Relaxed structures: WC

The crystal structure of WC was changed from P4/nmm to NiAs type, P213, WC type or zinc blende. The composition was held, and the atoms and the lattice relaxed within each structure's symmetry.

WC (P4/nmm), relaxed in BEEF-vdW (VASP):
{"group": "P4/nmm", "origin": 2, "cell": {"a": 3.057, "c": 4.519}, "sites": [["C", "2c", 0.25, 0.25, 0.278], ["W", "2c", 0.25, 0.25, 0.7816]]}

WC (P4/nmm), relaxed in rSCAN (GPAW):
{"group": "P4/nmm", "origin": 2, "cell": {"a": 3.04, "c": 4.493}, "sites": [["C", "2c", 0.25, 0.25, 0.2762], ["W", "2c", 0.25, 0.25, 0.7818]]}

WC (P63/mmc), relaxed in r2SCAN (VASP):
{"group": "P6_3/mmc", "cell": {"a": 2.912, "c": 5.738}, "sites": [["C", "2c", "1/3", "2/3", 0.25], ["W", "2a", 0, 0, 0]]}

WC (P63/mmc), relaxed in PBEsol (VASP):
{"group": "P6_3/mmc", "cell": {"a": 2.895, "c": 5.725}, "sites": [["C", "2c", "1/3", "2/3", 0.25], ["W", "2a", 0, 0, 0]]}

WC (P63/mmc), relaxed in BEEF-vdW (VASP):
{"group": "P6_3/mmc", "cell": {"a": 2.918, "c": 5.765}, "sites": [["C", "2c", "1/3", "2/3", 0.25], ["W", "2a", 0, 0, 0]]}

WC (P63/mmc), relaxed in rSCAN (GPAW):
{"group": "P6_3/mmc", "cell": {"a": 2.906, "c": 5.719}, "sites": [["C", "2c", "1/3", "2/3", 0.25], ["W", "2a", 0, 0, 0]]}

WC (P213), relaxed in r2SCAN (VASP):
{"group": "P2_13", "cell": {"a": 4.394}, "sites": [["C", "4a", 0.0987, 0.5987, 0.9013], ["W", "4a", 0.112, 0.112, 0.112]]}

WC (P213), relaxed in PBEsol (VASP):
{"group": "P2_13", "cell": {"a": 4.365}, "sites": [["C", "4a", 0.0983, 0.5983, 0.9017], ["W", "4a", 0.1077, 0.1077, 0.1077]]}

WC (P213), relaxed in BEEF-vdW (VASP):
{"group": "P2_13", "cell": {"a": 4.407}, "sites": [["C", "4a", 0.0988, 0.5988, 0.9012], ["W", "4a", 0.1097, 0.1097, 0.1097]]}

WC (P213), relaxed in rSCAN (GPAW):
{"group": "P2_13", "cell": {"a": 4.379}, "sites": [["C", "4a", 0.0987, 0.5987, 0.9013], ["W", "4a", 0.1101, 0.1101, 0.1101]]}

WC (P-6m2), relaxed in BEEF-vdW (VASP):
{"group": "P-6m2", "cell": {"a": 2.923, "c": 2.852}, "sites": [["C", "1d", "1/3", "2/3", 0.5], ["W", "1a", 0, 0, 0]]}

WC (P-6m2), relaxed in rSCAN (GPAW):
{"group": "P-6m2", "cell": {"a": 2.909, "c": 2.833}, "sites": [["C", "1d", "1/3", "2/3", 0.5], ["W", "1a", 0, 0, 0]]}

WC (F-43m), unstable to distortion according to a learned potential, relaxed in r2SCAN (VASP):
{"group": "F-43m", "cell": {"a": 4.685}, "sites": [["C", "4d", 0.25, 0.25, 0.75], ["W", "4a", 0, 0, 0]]}

WC (F-43m), unstable to distortion according to a learned potential, relaxed in BEEF-vdW (VASP):
{"group": "F-43m", "cell": {"a": 4.706}, "sites": [["C", "4d", 0.25, 0.25, 0.75], ["W", "4a", 0, 0, 0]]}

WC (F-43m), unstable to distortion according to a learned potential, relaxed in rSCAN (GPAW):
{"group": "F-43m", "cell": {"a": 4.674}, "sites": [["C", "4d", 0.25, 0.25, 0.75], ["W", "4a", 0, 0, 0]]}
